Crystal record: KNa2VO4 (I-42m)

The starting structure is a calculated one from the Alexandria database (agm004773782).

HSE06: hybrid DFT (our DFT code), gave the structure
r2SCAN: meta-GGA DFT (our DFT code), relaxed for itself
LDA+U: plane-wave DFT (our DFT code; an effective U of 4 eV on V d (orthogonalised atomic orbitals)), relaxed for itself
PET-MAD-S 1.6: machine-learned potential, relaxed for itself

Computing times, on virtual CPUs of a shared AMD EPYC server
Method | k-points | One run
HSE06 (our DFT code) | 6×6×6 | 76 s on 2 CPUs
HSE06 (VASP) | 3×3×3 | not given
r2SCAN (our DFT code) | 6×6×6 | 33 s on 1 CPU
LDA+U (our DFT code) | 6×6×6 | 11 s on 1 CPU
r2SCAN+D3(BJ) (our DFT code) | 6×6×6 | 46 s on 1 CPU
DD-PBE0 (our DFT code) | 4×4×4 | 59 s on 1 CPU
HSE06+BSE (VASP) | 5×5×5 | not given
PET-MAD-S 1.6 | n/a | under 1 s on 1 CPU
One run is the wall time to compute the 8-atom cell from scratch, at fixed geometry with those k-points, plus any analysis of its bands, orbitals and charges, which differs between methods. One run of DD-PBE0 (our DFT code) leaves out the run for its permittivity. Semilocal runs correct the energies, forces and stresses of HSE06 (VASP) for a coarse k-mesh, and a single run's time leaves them out. The time of a method with +BSE in its name includes its semilocal bands and screening, but not the run whose gap it borrows.

The crystal is tetragonal (I-42m). Its primitive cell in POSCAR format:
KNa2VO4
1.0
-2.8588 2.8588 3.7307
2.8588 -2.8588 3.7307
2.8588 2.8588 -3.7307
O Na K V
4 2 1 1
Direct
0.5441 0.5441 0.3475
0.4559 0.8033 0
0.1967 0.1967 0.6525
0.8033 0.4559 0
0.75 0.25 0.5
0.25 0.75 0.5
0 0 0
0.5 0.5 0

K has 4 O at 2.81 Å; Na has 4 O at 2.30 Å; V has 4 O at 1.71 Å.

Property | Method and value
Band gap (eV) | HSE06 gives 5.66, r2SCAN gives 4.31, LDA+U gives 3.99
Formation energy (eV/atom) | HSE06 gives −2.230, r2SCAN gives −2.360
Volume per atom (Å³) | HSE06 gives 15.24, r2SCAN gives 14.92, LDA+U gives 14.01, PET-MAD-S 1.6 gives 14.87
Mean static permittivity | LDA+U gives 7.3
Bulk modulus (GPa) | LDA+U gives 53, PET-MAD-S 1.6 gives 46
Harmonic-mean electron mass (m_e) | r2SCAN gives 2.379, LDA+U gives 2.003
Mean electronic permittivity | LDA+U gives 2.96
Shear modulus (GPa) | LDA+U gives 20, PET-MAD-S 1.6 gives 20

In HSE06 the gap is direct. The hybrid DD-PBE0 in our DFT code disagrees on the band gap, giving 7.71 eV. Excitons were added by the Bethe-Salpeter equation (HSE06+BSE, in VASP), on PBEsol bands moved rigidly to the gap of HSE06. In tests, such excitons' binding energies lay up to 35% above those of published calculations. The ions are held still. In a polar crystal their screening weakens the real binding, at times severalfold if it is well under 1 eV. The equation's k-mesh and limited bands can put its refractive index 5% off, or 10% near the absorption edge. HSE06's gap is often 1 to 3 eV too narrow in a wide-gap crystal, and about 1 eV in a thin film, which puts the excitons too low by as much, and an index up to 15% too high. In HSE06+BSE, the lowest direct exciton's binding energy is 2.83 eV, the lowest bright exciton's energy is 3.16 eV and the mean refractive index at 589 nm is 1.80. The binding energy counts from the smallest direct gap, and that exciton is dark or weak.

At 0 K, HSE06 finds no imaginary vibration at the zone centre.